Relaxed structures: Ta2ZnAl

Biaxial strain was applied to Ta2ZnAl in the (001) plane. Positive strain is tensile. Indices refer to the conventional cell of the ordered crystal (Amm2). The atoms and the rest of the lattice relaxed, so that the only stress is the imposed one.

Ta2ZnAl (Amm2), relaxed in PBEsol (our DFT code):
{"group": "Amm2", "cell": {"a": 4.094, "b": 2.965, "c": 10.554}, "sites": [["Al", "2b", 0.5, 0, 0.6089], ["Ta", "2a", 0, 0, 0], ["Ta", "2b", 0.5, 0, 0.3473], ["Zn", "2a", 0, 0, 0.7408]]}

Ta2ZnAl (Amm2), relaxed in BEEF-vdW (VASP):
{"group": "Amm2", "cell": {"a": 4.167, "b": 2.982, "c": 10.688}, "sites": [["Al", "2b", 0.5, 0, 0.6088], ["Ta", "2a", 0, 0, 0.9996], ["Ta", "2b", 0.5, 0, 0.3483], ["Zn", "2a", 0, 0, 0.7403]]}

Ta2ZnAl (Amm2), relaxed in r2SCAN+SOC (our DFT code):
{"group": "Amm2", "cell": {"a": 4.115, "b": 2.979, "c": 10.573}, "sites": [["Al", "2b", 0.5, 0, 0.6086], ["Ta", "2a", 0, 0, 0.0007], ["Ta", "2b", 0.5, 0, 0.3469], ["Zn", "2a", 0, 0, 0.7408]]}

Ta2ZnAl (Amm2), relaxed in HSEsol (our DFT code):
{"group": "Amm2", "cell": {"a": 4.121, "b": 2.944, "c": 10.542}, "sites": [["Al", "2b", 0.5, 0, 0.6085], ["Ta", "2a", 0, 0, 0.0004], ["Ta", "2b", 0.5, 0, 0.3475], ["Zn", "2a", 0, 0, 0.7407]]}

Ta2ZnAl (Amm2), relaxed in HSE06 (our DFT code):
{"group": "Amm2", "cell": {"a": 4.162, "b": 2.953, "c": 10.633}, "sites": [["Al", "2b", 0.5, 0, 0.6084], ["Ta", "2a", 0, 0, 0.9999], ["Ta", "2b", 0.5, 0, 0.3482], ["Zn", "2a", 0, 0, 0.7404]]}

Ta2ZnAl (Amm2), +1% biaxial strain in the (001) plane, relaxed in r2SCAN (our DFT code):
{"group": "Amm2", "cell": {"a": 4.153, "b": 3.01, "c": 10.502}, "sites": [["Al", "2b", 0.5, 0, 0.6083], ["Ta", "2a", 0, 0, 0.0015], ["Ta", "2b", 0.5, 0, 0.346], ["Zn", "2a", 0, 0, 0.7411]]}

Ta2ZnAl (Amm2), +1% biaxial strain in the (001) plane, relaxed in PBEsol (our DFT code):
{"group": "Amm2", "cell": {"a": 4.135, "b": 2.994, "c": 10.469}, "sites": [["Al", "2b", 0.5, 0, 0.6085], ["Ta", "2a", 0, 0, 0.001], ["Ta", "2b", 0.5, 0, 0.3464], ["Zn", "2a", 0, 0, 0.7412]]}

Ta2ZnAl (Amm2), +1% biaxial strain in the (001) plane, relaxed in BEEF-vdW (VASP):
{"group": "Amm2", "cell": {"a": 4.208, "b": 3.012, "c": 10.604}, "sites": [["Al", "2b", 0.5, 0, 0.6083], ["Ta", "2a", 0, 0, 0.0005], ["Ta", "2b", 0.5, 0, 0.3474], ["Zn", "2a", 0, 0, 0.7407]]}

Ta2ZnAl (Amm2), +1% biaxial strain in the (001) plane, relaxed in r2SCAN+SOC (our DFT code):
{"group": "Amm2", "cell": {"a": 4.156, "b": 3.009, "c": 10.489}, "sites": [["Al", "2b", 0.5, 0, 0.6082], ["Ta", "2a", 0, 0, 0.0017], ["Ta", "2b", 0.5, 0, 0.3459], ["Zn", "2a", 0, 0, 0.7412]]}

Ta2ZnAl (Amm2), +1% biaxial strain in the (001) plane, relaxed in HSEsol (our DFT code):
{"group": "Amm2", "cell": {"a": 4.162, "b": 2.973, "c": 10.454}, "sites": [["Al", "2b", 0.5, 0, 0.608], ["Ta", "2a", 0, 0, 0.0015], ["Ta", "2b", 0.5, 0, 0.3463], ["Zn", "2a", 0, 0, 0.7412]]}

Ta2ZnAl (Amm2), +1% biaxial strain in the (001) plane, relaxed in HSE06 (our DFT code):
{"group": "Amm2", "cell": {"a": 4.203, "b": 2.984, "c": 10.544}, "sites": [["Al", "2b", 0.5, 0, 0.608], ["Ta", "2a", 0, 0, 0.0011], ["Ta", "2b", 0.5, 0, 0.347], ["Zn", "2a", 0, 0, 0.7409]]}

Ta2ZnAl (Amm2), +2% biaxial strain in the (001) plane, relaxed in r2SCAN (our DFT code):
{"group": "Amm2", "cell": {"a": 4.194, "b": 3.039, "c": 10.424}, "sites": [["Al", "2b", 0.5, 0, 0.6079], ["Ta", "2a", 0, 0, 0.0026], ["Ta", "2b", 0.5, 0, 0.345], ["Zn", "2a", 0, 0, 0.7416]]}

Ta2ZnAl (Amm2), +2% biaxial strain in the (001) plane, relaxed in PBEsol (our DFT code):
{"group": "Amm2", "cell": {"a": 4.176, "b": 3.024, "c": 10.392}, "sites": [["Al", "2b", 0.5, 0, 0.608], ["Ta", "2a", 0, 0, 0.002], ["Ta", "2b", 0.5, 0, 0.3454], ["Zn", "2a", 0, 0, 0.7416]]}

Ta2ZnAl (Amm2), +2% biaxial strain in the (001) plane, relaxed in BEEF-vdW (VASP):
{"group": "Amm2", "cell": {"a": 4.25, "b": 3.042, "c": 10.528}, "sites": [["Al", "2b", 0.5, 0, 0.6079], ["Ta", "2a", 0, 0, 0.0015], ["Ta", "2b", 0.5, 0, 0.3464], ["Zn", "2a", 0, 0, 0.7412]]}

Ta2ZnAl (Amm2), +2% biaxial strain in the (001) plane, relaxed in r2SCAN+SOC (our DFT code):
{"group": "Amm2", "cell": {"a": 4.198, "b": 3.038, "c": 10.411}, "sites": [["Al", "2b", 0.5, 0, 0.6077], ["Ta", "2a", 0, 0, 0.0028], ["Ta", "2b", 0.5, 0, 0.3448], ["Zn", "2a", 0, 0, 0.7417]]}

Ta2ZnAl (Amm2), +2% biaxial strain in the (001) plane, relaxed in HSEsol (our DFT code):
{"group": "Amm2", "cell": {"a": 4.203, "b": 3.003, "c": 10.374}, "sites": [["Al", "2b", 0.5, 0, 0.6076], ["Ta", "2a", 0, 0, 0.0027], ["Ta", "2b", 0.5, 0, 0.3451], ["Zn", "2a", 0, 0, 0.7416]]}

Ta2ZnAl (Amm2), +2% biaxial strain in the (001) plane, relaxed in HSE06 (our DFT code):
{"group": "Amm2", "cell": {"a": 4.245, "b": 3.013, "c": 10.463}, "sites": [["Al", "2b", 0.5, 0, 0.6076], ["Ta", "2a", 0, 0, 0.0022], ["Ta", "2b", 0.5, 0, 0.3458], ["Zn", "2a", 0, 0, 0.7414]]}

Ta2ZnAl (Amm2), +3% biaxial strain in the (001) plane, relaxed in r2SCAN (our DFT code):
{"group": "Amm2", "cell": {"a": 4.235, "b": 3.069, "c": 10.352}, "sites": [["Al", "2b", 0.5, 0, 0.6074], ["Ta", "2a", 0, 0, 0.0037], ["Ta", "2b", 0.5, 0, 0.3439], ["Zn", "2a", 0, 0, 0.742]]}

Ta2ZnAl (Amm2), +3% biaxial strain in the (001) plane, relaxed in PBEsol (our DFT code):
{"group": "Amm2", "cell": {"a": 4.217, "b": 3.054, "c": 10.319}, "sites": [["Al", "2b", 0.5, 0, 0.6076], ["Ta", "2a", 0, 0, 0.0031], ["Ta", "2b", 0.5, 0, 0.3444], ["Zn", "2a", 0, 0, 0.742]]}

Ta2ZnAl (Amm2), +3% biaxial strain in the (001) plane, relaxed in BEEF-vdW (VASP):
{"group": "Amm2", "cell": {"a": 4.291, "b": 3.072, "c": 10.458}, "sites": [["Al", "2b", 0.5, 0, 0.6075], ["Ta", "2a", 0, 0, 0.0026], ["Ta", "2b", 0.5, 0, 0.3454], ["Zn", "2a", 0, 0, 0.7416]]}

Ta2ZnAl (Amm2), +3% biaxial strain in the (001) plane, relaxed in r2SCAN+SOC (our DFT code):
{"group": "Amm2", "cell": {"a": 4.239, "b": 3.068, "c": 10.339}, "sites": [["Al", "2b", 0.5, 0, 0.6072], ["Ta", "2a", 0, 0, 0.004], ["Ta", "2b", 0.5, 0, 0.3437], ["Zn", "2a", 0, 0, 0.7422]]}

Ta2ZnAl (Amm2), +3% biaxial strain in the (001) plane, relaxed in HSEsol (our DFT code):
{"group": "Amm2", "cell": {"a": 4.244, "b": 3.032, "c": 10.305}, "sites": [["Al", "2b", 0.5, 0, 0.6072], ["Ta", "2a", 0, 0, 0.0037], ["Ta", "2b", 0.5, 0, 0.344], ["Zn", "2a", 0, 0, 0.7421]]}

Ta2ZnAl (Amm2), +3% biaxial strain in the (001) plane, relaxed in HSE06 (our DFT code):
{"group": "Amm2", "cell": {"a": 4.287, "b": 3.043, "c": 10.392}, "sites": [["Al", "2b", 0.5, 0, 0.6072], ["Ta", "2a", 0, 0, 0.0032], ["Ta", "2b", 0.5, 0, 0.3447], ["Zn", "2a", 0, 0, 0.7418]]}

Ta2ZnAl (Amm2), +3% biaxial strain in the (001) plane, other dimensions held, relaxed in r2SCAN (our DFT code):
{"group": "Amm2", "cell": {"a": 4.235, "b": 3.069, "c": 10.587}, "sites": [["Al", "2b", 0.5, 0, 0.608], ["Ta", "2a", 0, 0, 0.0013], ["Ta", "2b", 0.5, 0, 0.3462], ["Zn", "2a", 0, 0, 0.7415]]}

Ta2ZnAl (Amm2), +3% biaxial strain in the (001) plane, other dimensions held, relaxed in PBEsol (our DFT code):
{"group": "Amm2", "cell": {"a": 4.217, "b": 3.054, "c": 10.553}, "sites": [["Al", "2b", 0.5, 0, 0.6082], ["Ta", "2a", 0, 0, 0.0007], ["Ta", "2b", 0.5, 0, 0.3466], ["Zn", "2a", 0, 0, 0.7416]]}

Ta2ZnAl (Amm2), +3% biaxial strain in the (001) plane, other dimensions held, relaxed in BEEF-vdW (VASP):
{"group": "Amm2", "cell": {"a": 4.291, "b": 3.072, "c": 10.688}, "sites": [["Al", "2b", 0.5, 0, 0.608], ["Ta", "2a", 0, 0, 0.0003], ["Ta", "2b", 0.5, 0, 0.3476], ["Zn", "2a", 0, 0, 0.7411]]}

Ta2ZnAl (Amm2), +3% biaxial strain in the (001) plane, other dimensions held, relaxed in r2SCAN+SOC (our DFT code):
{"group": "Amm2", "cell": {"a": 4.239, "b": 3.068, "c": 10.573}, "sites": [["Al", "2b", 0.5, 0, 0.6078], ["Ta", "2a", 0, 0, 0.0015], ["Ta", "2b", 0.5, 0, 0.346], ["Zn", "2a", 0, 0, 0.7417]]}

Ta2ZnAl (Amm2), +3% biaxial strain in the (001) plane, other dimensions held, relaxed in HSEsol (our DFT code):
{"group": "Amm2", "cell": {"a": 4.244, "b": 3.032, "c": 10.542}, "sites": [["Al", "2b", 0.5, 0, 0.6078], ["Ta", "2a", 0, 0, 0.0012], ["Ta", "2b", 0.5, 0, 0.3465], ["Zn", "2a", 0, 0, 0.7416]]}

Ta2ZnAl (Amm2), +3% biaxial strain in the (001) plane, other dimensions held, relaxed in HSE06 (our DFT code):
{"group": "Amm2", "cell": {"a": 4.287, "b": 3.043, "c": 10.632}, "sites": [["Al", "2b", 0.5, 0, 0.6078], ["Ta", "2a", 0, 0, 0.0007], ["Ta", "2b", 0.5, 0, 0.3472], ["Zn", "2a", 0, 0, 0.7413]]}
